Relaxed structures: Pd7InBi2Te2

One point defect at a time was put into Pd7InBi2Te2: Pd vacancy (10-fold site); In-on-Te antisite. The perfect cell has 24 atoms. Its lattice was held, and the atoms relaxed.

Pd7InBi2Te2 (I4/mmm), relaxed in r2SCAN:
{"group": "I4/mmm", "cell": {"a": 3.984, "c": 32.06}, "sites": [["Bi", "4e", 0, 0, 0.1205], ["In", "2b", 0, 0, 0.5], ["Pd", "2a", 0, 0, 0], ["Pd", "4e", 0, 0, 0.2056], ["Pd", "8g", 0, 0.5, 0.0629], ["Te", "4e", 0, 0, 0.289]]}

Pd7InBi2Te2 (I4/mmm), relaxed in PBEsol:
{"group": "I4/mmm", "cell": {"a": 3.94, "c": 31.938}, "sites": [["Bi", "4e", 0, 0, 0.121], ["In", "2b", 0, 0, 0.5], ["Pd", "2a", 0, 0, 0], ["Pd", "4e", 0, 0, 0.2056], ["Pd", "8g", 0, 0.5, 0.063], ["Te", "4e", 0, 0, 0.2886]]}

A neutral Pd vacancy (10-fold site) in Pd7InBi2Te2 (I4/mmm), 24-atom cell, relaxed in r2SCAN:
23
Lattice="-3.9837 3.9837 0 -3.9837 -3.9837 0 1.9918 1.9918 16.0299" pbc="T T T"
In -5.963 1.992 0.048
In -2.004 1.991 0.048
Pd -3.984 0.017 0.065
Pd -3.984 3.967 0.065
Pd -5.975 0 2.005
Pd -1.992 0 2.005
Pd -3.984 -1.992 2.078
Bi -3.984 0.365 3.776
Bi -3.983 3.618 3.776
Pd -3.985 0.007 6.529
Pd -3.983 3.977 6.529
Te -2.015 -1.991 6.727
Te -1.969 1.991 6.727
Te -3.985 0.001 9.229
Te -3.982 3.982 9.229
Pd -1.998 -1.987 9.411
Pd -1.986 1.987 9.411
Bi -5.975 1.985 12.194
Bi -1.992 1.998 12.194
Pd -1.992 0 14.044
Pd -3.984 1.992 14.062
Pd 0 1.992 14.061
Pd -1.992 3.984 14.067

A neutral Pd vacancy (10-fold site) in Pd7InBi2Te2 (I4/mmm), 24-atom cell, relaxed in PBEsol:
23
Lattice="-3.9397 3.9397 0 -3.9397 -3.9397 0 1.9699 1.9699 15.969" pbc="T T T"
Pd -3.94 0 0.061
Pd 0 0 0.061
In -5.887 1.97 0.052
In -1.993 1.97 0.052
Pd -5.91 0 2.001
Pd -1.97 0 2.001
Pd -3.94 -1.97 2.085
Bi -3.94 0.347 3.778
Bi -3.939 3.593 3.778
Pd -3.941 0.003 6.502
Pd -3.939 3.936 6.502
Te -1.991 -1.969 6.715
Te -1.949 1.969 6.715
Te -3.941 0.004 9.178
Te -3.938 3.936 9.178
Pd -1.978 -1.966 9.382
Pd -1.962 1.966 9.382
Bi -5.909 1.962 12.127
Bi -1.971 1.978 12.127
Pd -1.97 0 13.984
Pd -3.94 1.97 14.004
Pd 0 1.97 14.002
Pd -1.97 3.94 14.011

A neutral In-on-Te antisite in Pd7InBi2Te2 (I4/mmm), 24-atom cell, relaxed in r2SCAN:
24
Lattice="-3.9837 3.9837 0 -3.9837 -3.9837 0 1.9918 1.9918 16.0299" pbc="T T T"
In -2.007 -1.987 0.014
Pd -0.015 0.005 0.001
In -2.007 1.997 0.01
Pd -4 -1.993 2.011
Pd -5.996 0.004 2.011
Pd -2.001 0.006 2.01
Pd -3.997 2.003 2.01
Bi -3.998 0.005 3.828
Bi -0.015 0.004 3.866
Pd -3.997 0.005 6.517
Pd -0.015 0.004 6.69
Te -2.006 -1.988 6.821
Te -2.006 1.997 6.823
Te -3.997 0.004 9.174
In -0.01 0.009 9.429
Pd -2.002 -1.984 9.481
Pd -2.006 1.995 9.482
Bi -2.007 -1.987 12.191
Bi -2.007 1.997 12.19
Pd -2.007 0.004 14.025
Pd -4 1.997 14.026
Pd -0.014 1.997 14.025
Pd -2.008 3.989 14.026
Pd -2.007 1.997 16.026
